Relaxed structures: Pt6SnGeSi

In Pt6SnGeSi, every Pt atom was replaced by Co, Ni or Pd. Each began in the structure of Pt6SnGeSi, and the atoms and the lattice relaxed within its symmetry.

Pt6SnGeSi (P-6), relaxed in PBE (VASP):
{"group": "P-6", "cell": {"a": 6.785, "c": 3.669}, "sites": [["Ge", "1b", 0, 0, 0.5], ["Pt", "3j", 0.2756, 0.022, 0], ["Pt", "3k", 0.4193, 0.3854, 0.5], ["Si", "1e", "2/3", "1/3", 0], ["Sn", "1c", "1/3", "2/3", 0]]}

Ni6SnGeSi (P-6), held on the lattice of Pt6SnGeSi, relaxed in PBE (VASP):
{"group": "P-6", "cell": {"a": 6.783, "c": 3.67}, "sites": [["Ge", "1b", 0, 0, 0.5], ["Ni", "3j", 0.2699, 0.0319, 0], ["Ni", "3k", 0.4527, 0.3644, 0.5], ["Si", "1e", "2/3", "1/3", 0], ["Sn", "1c", "1/3", "2/3", 0]]}
